Relaxed structures: Sr3Zn6Ga3PbGe2

In Sr3Zn6Ga3PbGe2, every Ga atom was replaced by Al or Sn. Each began in the structure of Sr3Zn6Ga3PbGe2, and the atoms and the lattice relaxed within its symmetry.

Sr3Zn6Al3PbGe2 (Fmm2), relaxed in PBEsol (VASP):
{"group": "Fmm2", "cell": {"a": 6.188, "b": 18.56, "c": 10.917}, "sites": [["Al", "4a", 0, 0, 0.9617], ["Al", "8c", 0, 0.1679, 0.4556], ["Ge", "8c", 0, 0.1711, 0.2242], ["Pb", "4a", 0, 0, 0.7056], ["Sr", "4a", 0, 0, 0.34], ["Sr", "8c", 0, 0.1675, 0.8304], ["Zn", "8b", 0.25, 0.25, 0.085], ["Zn", "16e", 0.2248, 0.0943, 0.0781]]}

Sr3Zn6Sn3PbGe2 (Fmm2), unstable to distortion according to a learned potential, relaxed in PBEsol (VASP):
{"group": "Fmm2", "cell": {"a": 6.445, "b": 19.467, "c": 11.023}, "sites": [["Ge", "8c", 0, 0.1745, 0.2137], ["Pb", "4a", 0, 0, 0.6943], ["Sn", "4a", 0, 0, 0.9603], ["Sn", "8c", 0, 0.1656, 0.4575], ["Sr", "4a", 0, 0, 0.3348], ["Sr", "8c", 0, 0.1678, 0.8246], ["Zn", "8b", 0.25, 0.25, 0.0886], ["Zn", "16e", 0.2194, 0.093, 0.0879]]}

Sr3Zn6Sn3PbGe2 (Fmm2), held on the lattice of Sr3Zn6Ga3PbGe2, relaxed in r2SCAN (VASP):
{"group": "Fmm2", "cell": {"a": 6.178, "b": 18.594, "c": 11.004}, "sites": [["Ge", "8c", 0, 0.1736, 0.5499], ["Pb", "4a", 0, 0, 0.0306], ["Sn", "4a", 0, 0, 0.2901], ["Sn", "8c", 0, 0.1662, 0.7881], ["Sr", "4a", 0, 0, 0.6662], ["Sr", "8c", 0, 0.1671, 0.1594], ["Zn", "8b", 0.25, 0.25, 0.4232], ["Zn", "16e", 0.2216, 0.0927, 0.4206]]}

Sr3Zn6Sn3PbGe2 (Fmm2), held on the lattice of Sr3Zn6Ga3PbGe2, relaxed in PBEsol (VASP):
{"group": "Fmm2", "cell": {"a": 6.127, "b": 18.444, "c": 10.924}, "sites": [["Ge", "8c", 0, 0.174, 0.2175], ["Pb", "4a", 0, 0, 0.6951], ["Sn", "4a", 0, 0, 0.9553], ["Sn", "8c", 0, 0.1657, 0.4551], ["Sr", "4a", 0, 0, 0.3322], ["Sr", "8c", 0, 0.1672, 0.8264], ["Zn", "8b", 0.25, 0.25, 0.09], ["Zn", "16e", 0.2199, 0.093, 0.0873]]}
